Relaxed structures: LuTi2Ga4

A uniaxial stress strained LuTi2Ga4 along [001]. Positive strain is tensile. The atoms and the rest of the lattice relaxed, so that the only stress is the imposed one.

LuTi2Ga4 (I4/mmm), relaxed in r2SCAN (our DFT code):
{"group": "I4/mmm", "cell": {"a": 6.641, "c": 5.443}, "sites": [["Ga", "8h", 0.197, 0.197, 0.5], ["Lu", "2a", 0, 0, 0], ["Ti", "4d", 0, 0.5, 0.25]]}

LuTi2Ga4 (I4/mmm), relaxed in PBEsol (our DFT code):
{"group": "I4/mmm", "cell": {"a": 6.605, "c": 5.389}, "sites": [["Ga", "8h", 0.1975, 0.1975, 0.5], ["Lu", "2a", 0, 0, 0], ["Ti", "4d", 0, 0.5, 0.25]]}

LuTi2Ga4 (I4/mmm), relaxed in rMS-RPBEl (VASP):
{"group": "I4/mmm", "cell": {"a": 6.669, "c": 5.466}, "sites": [["Ga", "8h", 0.1967, 0.1967, 0.5], ["Lu", "2a", 0, 0, 0], ["Ti", "4d", 0, 0.5, 0.25]]}

LuTi2Ga4 (I4/mmm), relaxed in r2SCAN+D3(BJ)-ATM (our DFT code):
{"group": "I4/mmm", "cell": {"a": 6.618, "c": 5.415}, "sites": [["Ga", "8h", 0.197, 0.197, 0.5], ["Lu", "2a", 0, 0, 0], ["Ti", "4d", 0, 0.5, 0.25]]}

LuTi2Ga4 (I4/mmm), relaxed in HSE06 (our DFT code):
{"group": "I4/mmm", "cell": {"a": 6.694, "c": 5.406}, "sites": [["Ga", "8h", 0.1986, 0.1986, 0.5], ["Lu", "2a", 0, 0, 0], ["Ti", "4d", 0, 0.5, 0.25]]}

LuTi2Ga4 (I4/mmm), relaxed in HSE12+SOC (our DFT code):
{"group": "I4/mmm", "cell": {"a": 6.688, "c": 5.391}, "sites": [["Ga", "8h", 0.1987, 0.1987, 0.5], ["Lu", "2a", 0, 0, 0], ["Ti", "4d", 0, 0.5, 0.25]]}

LuTi2Ga4 (I4/mmm), relaxed in vdW-DF2 (SIESTA):
{"group": "I4/mmm", "cell": {"a": 6.847, "c": 5.649}, "sites": [["Ga", "8h", 0.2006, 0.2006, 0.5], ["Lu", "2a", 0, 0, 0], ["Ti", "4d", 0, 0.5, 0.25]]}

LuTi2Ga4 (I4/mmm), +1.2% uniaxial strain along [001], relaxed in r2SCAN (our DFT code):
{"group": "I4/mmm", "cell": {"a": 6.624, "c": 5.507}, "sites": [["Ga", "8h", 0.1967, 0.1967, 0.5], ["Lu", "2a", 0, 0, 0], ["Ti", "4d", 0, 0.5, 0.25]]}

LuTi2Ga4 (I4/mmm), +1.2% uniaxial strain along [001], relaxed in PBEsol (our DFT code):
{"group": "I4/mmm", "cell": {"a": 6.588, "c": 5.453}, "sites": [["Ga", "8h", 0.1973, 0.1973, 0.5], ["Lu", "2a", 0, 0, 0], ["Ti", "4d", 0, 0.5, 0.25]]}

LuTi2Ga4 (I4/mmm), +1.2% uniaxial strain along [001], relaxed in rMS-RPBEl (VASP):
{"group": "I4/mmm", "cell": {"a": 6.653, "c": 5.531}, "sites": [["Ga", "8h", 0.196, 0.196, 0.5], ["Lu", "2a", 0, 0, 0], ["Ti", "4d", 0, 0.5, 0.25]]}

LuTi2Ga4 (I4/mmm), +1.2% uniaxial strain along [001], relaxed in r2SCAN+D3(BJ)-ATM (our DFT code):
{"group": "I4/mmm", "cell": {"a": 6.601, "c": 5.479}, "sites": [["Ga", "8h", 0.1966, 0.1966, 0.5], ["Lu", "2a", 0, 0, 0], ["Ti", "4d", 0, 0.5, 0.25]]}

LuTi2Ga4 (I4/mmm), +1.2% uniaxial strain along [001], relaxed in HSE06 (our DFT code):
{"group": "I4/mmm", "cell": {"a": 6.677, "c": 5.467}, "sites": [["Ga", "8h", 0.198, 0.198, 0.5], ["Lu", "2a", 0, 0, 0], ["Ti", "4d", 0, 0.5, 0.25]]}

LuTi2Ga4 (I4/mmm), +1.2% uniaxial strain along [001], relaxed in HSE12+SOC (our DFT code):
{"group": "I4/mmm", "cell": {"a": 6.667, "c": 5.457}, "sites": [["Ga", "8h", 0.1981, 0.1981, 0.5], ["Lu", "2a", 0, 0, 0], ["Ti", "4d", 0, 0.5, 0.25]]}

LuTi2Ga4 (I4/mmm), +2.4% uniaxial strain along [001], relaxed in r2SCAN (our DFT code):
{"group": "I4/mmm", "cell": {"a": 6.608, "c": 5.572}, "sites": [["Ga", "8h", 0.1964, 0.1964, 0.5], ["Lu", "2a", 0, 0, 0], ["Ti", "4d", 0, 0.5, 0.25]]}

LuTi2Ga4 (I4/mmm), +2.4% uniaxial strain along [001], relaxed in PBEsol (our DFT code):
{"group": "I4/mmm", "cell": {"a": 6.572, "c": 5.518}, "sites": [["Ga", "8h", 0.197, 0.197, 0.5], ["Lu", "2a", 0, 0, 0], ["Ti", "4d", 0, 0.5, 0.25]]}

LuTi2Ga4 (I4/mmm), +2.4% uniaxial strain along [001], relaxed in rMS-RPBEl (VASP):
{"group": "I4/mmm", "cell": {"a": 6.638, "c": 5.596}, "sites": [["Ga", "8h", 0.1954, 0.1954, 0.5], ["Lu", "2a", 0, 0, 0], ["Ti", "4d", 0, 0.5, 0.25]]}

LuTi2Ga4 (I4/mmm), +2.4% uniaxial strain along [001], relaxed in r2SCAN+D3(BJ)-ATM (our DFT code):
{"group": "I4/mmm", "cell": {"a": 6.585, "c": 5.544}, "sites": [["Ga", "8h", 0.1963, 0.1963, 0.5], ["Lu", "2a", 0, 0, 0], ["Ti", "4d", 0, 0.5, 0.25]]}

LuTi2Ga4 (I4/mmm), +2.4% uniaxial strain along [001], relaxed in HSE06 (our DFT code):
{"group": "I4/mmm", "cell": {"a": 6.656, "c": 5.532}, "sites": [["Ga", "8h", 0.1974, 0.1974, 0.5], ["Lu", "2a", 0, 0, 0], ["Ti", "4d", 0, 0.5, 0.25]]}

LuTi2Ga4 (I4/mmm), +2.4% uniaxial strain along [001], relaxed in HSE12+SOC (our DFT code):
{"group": "I4/mmm", "cell": {"a": 6.648, "c": 5.521}, "sites": [["Ga", "8h", 0.1974, 0.1974, 0.5], ["Lu", "2a", 0, 0, 0], ["Ti", "4d", 0, 0.5, 0.25]]}

LuTi2Ga4 (I4/mmm), +3.6% uniaxial strain along [001], relaxed in r2SCAN (our DFT code):
{"group": "I4/mmm", "cell": {"a": 6.592, "c": 5.638}, "sites": [["Ga", "8h", 0.1962, 0.1962, 0.5], ["Lu", "2a", 0, 0, 0], ["Ti", "4d", 0, 0.5, 0.25]]}

LuTi2Ga4 (I4/mmm), +3.6% uniaxial strain along [001], relaxed in PBEsol (our DFT code):
{"group": "I4/mmm", "cell": {"a": 6.556, "c": 5.583}, "sites": [["Ga", "8h", 0.1968, 0.1968, 0.5], ["Lu", "2a", 0, 0, 0], ["Ti", "4d", 0, 0.5, 0.25]]}

LuTi2Ga4 (I4/mmm), +3.6% uniaxial strain along [001], relaxed in rMS-RPBEl (VASP):
{"group": "I4/mmm", "cell": {"a": 6.624, "c": 5.662}, "sites": [["Ga", "8h", 0.1951, 0.1951, 0.5], ["Lu", "2a", 0, 0, 0], ["Ti", "4d", 0, 0.5, 0.25]]}

LuTi2Ga4 (I4/mmm), +3.6% uniaxial strain along [001], relaxed in r2SCAN+D3(BJ)-ATM (our DFT code):
{"group": "I4/mmm", "cell": {"a": 6.569, "c": 5.609}, "sites": [["Ga", "8h", 0.1961, 0.1961, 0.5], ["Lu", "2a", 0, 0, 0], ["Ti", "4d", 0, 0.5, 0.25]]}

LuTi2Ga4 (I4/mmm), +3.6% uniaxial strain along [001], relaxed in HSE06 (our DFT code):
{"group": "I4/mmm", "cell": {"a": 6.641, "c": 5.596}, "sites": [["Ga", "8h", 0.1972, 0.1972, 0.5], ["Lu", "2a", 0, 0, 0], ["Ti", "4d", 0, 0.5, 0.25]]}

LuTi2Ga4 (I4/mmm), +3.6% uniaxial strain along [001], relaxed in HSE12+SOC (our DFT code):
{"group": "I4/mmm", "cell": {"a": 6.635, "c": 5.586}, "sites": [["Ga", "8h", 0.1972, 0.1972, 0.5], ["Lu", "2a", 0, 0, 0], ["Ti", "4d", 0, 0.5, 0.25]]}

LuTi2Ga4 (I4/mmm), +3.6% uniaxial strain along [001], relaxed in vdW-DF2 (SIESTA):
{"group": "I4/mmm", "cell": {"a": 6.8, "c": 5.851}, "sites": [["Ga", "8h", 0.2, 0.2, 0.5], ["Lu", "2a", 0, 0, 0], ["Ti", "4d", 0, 0.5, 0.25]]}

LuTi2Ga4 (I4/mmm), +3.6% uniaxial strain along [001], other dimensions held, relaxed in r2SCAN (our DFT code):
{"group": "I4/mmm", "cell": {"a": 6.642, "c": 5.638}, "sites": [["Ga", "8h", 0.1964, 0.1964, 0.5], ["Lu", "2a", 0, 0, 0], ["Ti", "4d", 0, 0.5, 0.25]]}

LuTi2Ga4 (I4/mmm), +3.6% uniaxial strain along [001], other dimensions held, relaxed in PBEsol (our DFT code):
{"group": "I4/mmm", "cell": {"a": 6.606, "c": 5.583}, "sites": [["Ga", "8h", 0.1971, 0.1971, 0.5], ["Lu", "2a", 0, 0, 0], ["Ti", "4d", 0, 0.5, 0.25]]}

LuTi2Ga4 (I4/mmm), +3.6% uniaxial strain along [001], other dimensions held, relaxed in rMS-RPBEl (VASP):
{"group": "I4/mmm", "cell": {"a": 6.669, "c": 5.662}, "sites": [["Ga", "8h", 0.1951, 0.1951, 0.5], ["Lu", "2a", 0, 0, 0], ["Ti", "4d", 0, 0.5, 0.25]]}

LuTi2Ga4 (I4/mmm), +3.6% uniaxial strain along [001], other dimensions held, relaxed in r2SCAN+D3(BJ)-ATM (our DFT code):
{"group": "I4/mmm", "cell": {"a": 6.619, "c": 5.609}, "sites": [["Ga", "8h", 0.1964, 0.1964, 0.5], ["Lu", "2a", 0, 0, 0], ["Ti", "4d", 0, 0.5, 0.25]]}

LuTi2Ga4 (I4/mmm), +3.6% uniaxial strain along [001], other dimensions held, relaxed in HSE06 (our DFT code):
{"group": "I4/mmm", "cell": {"a": 6.696, "c": 5.596}, "sites": [["Ga", "8h", 0.1976, 0.1976, 0.5], ["Lu", "2a", 0, 0, 0], ["Ti", "4d", 0, 0.5, 0.25]]}

LuTi2Ga4 (I4/mmm), +3.6% uniaxial strain along [001], other dimensions held, relaxed in HSE12+SOC (our DFT code):
{"group": "I4/mmm", "cell": {"a": 6.688, "c": 5.586}, "sites": [["Ga", "8h", 0.1975, 0.1975, 0.5], ["Lu", "2a", 0, 0, 0], ["Ti", "4d", 0, 0.5, 0.25]]}
